AgHg2ScSe4 (I-42m)

AgHg2ScSe4 was built from AgHg2AlSe4 (I-42m) by replacing Al by Sc.

We optimised the atoms and lattice with plane-wave r2SCAN in our DFT code, keeping the symmetry. We then ran G0W0@HSE06 (VASP) on the result. For comparison we relaxed it with PBEsol (our DFT code).

Computing times, on virtual CPUs of a shared AMD EPYC server
Method | k-points | One run
r2SCAN (our DFT code) | 6×6×6 | 2.2 min on 1 CPU
PBEsol (our DFT code) | 6×6×6 | 84 s on 1 CPU
MS2 (GPAW) | 6×6×6 | not given
HSE06 (our DFT code) | 3×3×3 | 2 min on 1 CPU
CAM-B3LYP (VASP) | 3×3×3 | not given
G0W0@HSE06 (VASP) | 3×3×3 | not given
evGW@r2SCAN (VASP) | 3×3×3 | not given
One run is the wall time to compute the 8-atom cell from scratch, at fixed geometry with those k-points, plus any analysis of its bands, orbitals and charges, which differs between methods. Semilocal runs correct the energies, forces and stresses of HSE06 (our DFT code) and CAM-B3LYP (VASP) for a coarse k-mesh, and a single run's time leaves them out.

The G0W0@HSE06 gap is rough, as its basis and k-mesh aren't fully converged. Spin-orbit coupling is left out of the properties listed below, though the crystal holds Hg.

Band gap (eV): r2SCAN gives 0.92, G0W0@HSE06 gives 1.70, PBEsol gives 0.58
Formation energy (eV/atom): r2SCAN gives −0.685, PBEsol gives −0.549
Volume per atom (Å³): r2SCAN gives 28.55, PBEsol gives 27.69
Bulk modulus (GPa): PBEsol gives 54
Harmonic-mean electron mass (m_e): r2SCAN gives 0.211, PBEsol gives 0.164
Harmonic-mean hole mass (m_e): r2SCAN gives 1.55, PBEsol gives 1.43

In r2SCAN the gap is indirect; the valence edge is mainly Se p. evGW@r2SCAN tends to overestimate gaps. The self-consistent evGW@r2SCAN in the program VASP gives a band gap of 1.68 eV. CAM-B3LYP typically makes a semiconductor's gap 2.5 eV too wide. The hybrid CAM-B3LYP in the program VASP disagrees on the band gap, giving 3.91 eV.

At 0 K, r2SCAN finds no imaginary vibration at the zone centre, though PBEsol finds a vibration that is very soft or unstable.

The crystal is tetragonal (I-42m). Its primitive cell in POSCAR format:
AgHg2ScSe4
1.0
-3.0629 3.0629 6.0869
3.0629 -3.0629 6.0869
3.0629 3.0629 -6.0869
Sc Se Ag Hg
1 4 1 2
Direct
0.5 0.5 0
0.1345 0.6244 0
0.3756 0.3756 0.5101
0.6244 0.1345 0
0.8655 0.8655 0.4899
0 0 0
0.25 0.75 0.5
0.75 0.25 0.5